Relaxed structures: TaRuAgO6

In TaRuAgO6, every Ru atom was replaced by Fe or Os. Each began in the structure of TaRuAgO6, and the atoms and the lattice relaxed within its symmetry.

TaRuAgO6 (P312), spin-polarized, relaxed in PBEsol (VASP):
{"group": "P312", "cell": {"a": 5.149, "c": 4.691}, "sites": [["Ag", "1a", 0, 0, 0], ["O", "6l", 0.0071, 0.3691, 0.2708], ["Ru", "1d", "1/3", "2/3", 0.5], ["Ta", "1f", "2/3", "1/3", 0.5]]}

TaFeAgO6 (P312), spin-polarized, unstable to distortion according to a learned potential, relaxed in PBEsol (VASP):
{"group": "P312", "cell": {"a": 5.031, "c": 4.594}, "sites": [["Ag", "1a", 0, 0, 0], ["Fe", "1d", "1/3", "2/3", 0.5], ["O", "6l", 0.018, 0.373, 0.2719], ["Ta", "1f", "2/3", "1/3", 0.5]]}

TaOsAgO6 (P312), spin-polarized, relaxed in PBEsol (VASP):
{"group": "P312", "cell": {"a": 5.194, "c": 4.766}, "sites": [["Ag", "1a", 0, 0, 0], ["O", "6l", 0.0063, 0.3715, 0.274], ["Os", "1d", "1/3", "2/3", 0.5], ["Ta", "1f", "2/3", "1/3", 0.5]]}

TaFeAgO6 (P312), held on the lattice of TaRuAgO6, spin-polarized, relaxed in r2SCAN (VASP):
{"group": "P312", "cell": {"a": 5.188, "c": 4.726}, "sites": [["Ag", "1a", 0, 0, 0], ["Fe", "1d", "1/3", "2/3", 0.5], ["O", "6l", 0.0166, 0.3791, 0.2816], ["Ta", "1f", "2/3", "1/3", 0.5]]}

TaFeAgO6 (P312), held on the lattice of TaRuAgO6, spin-polarized, relaxed in PBEsol (VASP):
{"group": "P312", "cell": {"a": 5.149, "c": 4.691}, "sites": [["Ag", "1a", 0, 0, 0], ["Fe", "1d", "1/3", "2/3", 0.5], ["O", "6l", 0.0174, 0.3771, 0.2796], ["Ta", "1f", "2/3", "1/3", 0.5]]}
